Relaxed structures: ScPd2Sn

In ScPd2Sn, every Sn atom was replaced by Al, Ga or In. Each began in the structure of ScPd2Sn, and the atoms and the lattice relaxed within its symmetry.

ScPd2Sn (Fm-3m), relaxed in PBEsol (VASP):
{"group": "Fm-3m", "cell": {"a": 6.496}, "sites": [["Pd", "8c", 0.25, 0.25, 0.25], ["Sc", "4b", 0, 0, 0.5], ["Sn", "4a", 0, 0, 0]]}

ScPd2Sn (Fm-3m), relaxed in LDA (GPAW):
{"group": "Fm-3m", "cell": {"a": 6.429}, "sites": [["Pd", "8c", 0.25, 0.25, 0.25], ["Sc", "4b", 0, 0, 0.5], ["Sn", "4a", 0, 0, 0]]}

ScPd2Sn (Fm-3m), relaxed in MS2 (GPAW):
{"group": "Fm-3m", "cell": {"a": 6.514}, "sites": [["Pd", "8c", 0.25, 0.25, 0.25], ["Sc", "4b", 0, 0, 0.5], ["Sn", "4a", 0, 0, 0]]}

ScPd2Sn (Fm-3m), relaxed in vdW-DF2 (SIESTA):
{"group": "Fm-3m", "cell": {"a": 6.801}, "sites": [["Pd", "8c", 0.25, 0.25, 0.25], ["Sc", "4b", 0, 0, 0.5], ["Sn", "4a", 0, 0, 0]]}

ScPd2Al (Fm-3m), relaxed in PBEsol (VASP):
{"group": "Fm-3m", "cell": {"a": 6.307}, "sites": [["Al", "4a", 0, 0, 0], ["Pd", "8c", 0.25, 0.25, 0.25], ["Sc", "4b", 0, 0, 0.5]]}

ScPd2Al (Fm-3m), relaxed in LDA (GPAW):
{"group": "Fm-3m", "cell": {"a": 6.247}, "sites": [["Al", "4a", 0, 0, 0], ["Pd", "8c", 0.25, 0.25, 0.25], ["Sc", "4b", 0, 0, 0.5]]}

ScPd2Al (Fm-3m), relaxed in MS2 (GPAW):
{"group": "Fm-3m", "cell": {"a": 6.336}, "sites": [["Al", "4a", 0, 0, 0], ["Pd", "8c", 0.25, 0.25, 0.25], ["Sc", "4b", 0, 0, 0.5]]}

ScPd2Al (Fm-3m), relaxed in vdW-DF2 (SIESTA):
{"group": "Fm-3m", "cell": {"a": 6.553}, "sites": [["Al", "4a", 0, 0, 0], ["Pd", "8c", 0.25, 0.25, 0.25], ["Sc", "4b", 0, 0, 0.5]]}

ScPd2Ga (Fm-3m), relaxed in PBEsol (VASP):
{"group": "Fm-3m", "cell": {"a": 6.298}, "sites": [["Ga", "4a", 0, 0, 0], ["Pd", "8c", 0.25, 0.25, 0.25], ["Sc", "4b", 0, 0, 0.5]]}

ScPd2Ga (Fm-3m), relaxed in LDA (GPAW):
{"group": "Fm-3m", "cell": {"a": 6.232}, "sites": [["Ga", "4a", 0, 0, 0], ["Pd", "8c", 0.25, 0.25, 0.25], ["Sc", "4b", 0, 0, 0.5]]}

ScPd2Ga (Fm-3m), relaxed in MS2 (GPAW):
{"group": "Fm-3m", "cell": {"a": 6.319}, "sites": [["Ga", "4a", 0, 0, 0], ["Pd", "8c", 0.25, 0.25, 0.25], ["Sc", "4b", 0, 0, 0.5]]}

ScPd2Ga (Fm-3m), relaxed in vdW-DF2 (SIESTA):
{"group": "Fm-3m", "cell": {"a": 6.592}, "sites": [["Ga", "4a", 0, 0, 0], ["Pd", "8c", 0.25, 0.25, 0.25], ["Sc", "4b", 0, 0, 0.5]]}

ScPd2In (Fm-3m), relaxed in PBEsol (VASP):
{"group": "Fm-3m", "cell": {"a": 6.487}, "sites": [["In", "4a", 0, 0, 0], ["Pd", "8c", 0.25, 0.25, 0.25], ["Sc", "4b", 0, 0, 0.5]]}

ScPd2In (Fm-3m), relaxed in MS2 (GPAW):
{"group": "Fm-3m", "cell": {"a": 6.507}, "sites": [["In", "4a", 0, 0, 0], ["Pd", "8c", 0.25, 0.25, 0.25], ["Sc", "4b", 0, 0, 0.5]]}

ScPd2In (Fm-3m), relaxed in vdW-DF2 (SIESTA):
{"group": "Fm-3m", "cell": {"a": 6.787}, "sites": [["In", "4a", 0, 0, 0], ["Pd", "8c", 0.25, 0.25, 0.25], ["Sc", "4b", 0, 0, 0.5]]}

ScPd2Al (Fm-3m), held on the lattice of ScPd2Sn, relaxed in PBEsol (VASP):
{"group": "Fm-3m", "cell": {"a": 6.496}, "sites": [["Al", "4a", 0, 0, 0], ["Pd", "8c", 0.25, 0.25, 0.25], ["Sc", "4b", 0, 0, 0.5]]}

ScPd2Al (Fm-3m), held on the lattice of ScPd2Sn, relaxed in LDA (GPAW):
{"group": "Fm-3m", "cell": {"a": 6.43}, "sites": [["Al", "4a", 0, 0, 0], ["Pd", "8c", 0.25, 0.25, 0.25], ["Sc", "4b", 0, 0, 0.5]]}

ScPd2Al (Fm-3m), held on the lattice of ScPd2Sn, relaxed in MS2 (GPAW):
{"group": "Fm-3m", "cell": {"a": 6.514}, "sites": [["Al", "4a", 0, 0, 0], ["Pd", "8c", 0.25, 0.25, 0.25], ["Sc", "4b", 0, 0, 0.5]]}

ScPd2Al (Fm-3m), held on the lattice of ScPd2Sn, relaxed in vdW-DF2 (SIESTA):
{"group": "Fm-3m", "cell": {"a": 6.801}, "sites": [["Al", "4a", 0, 0, 0], ["Pd", "8c", 0.25, 0.25, 0.25], ["Sc", "4b", 0, 0, 0.5]]}
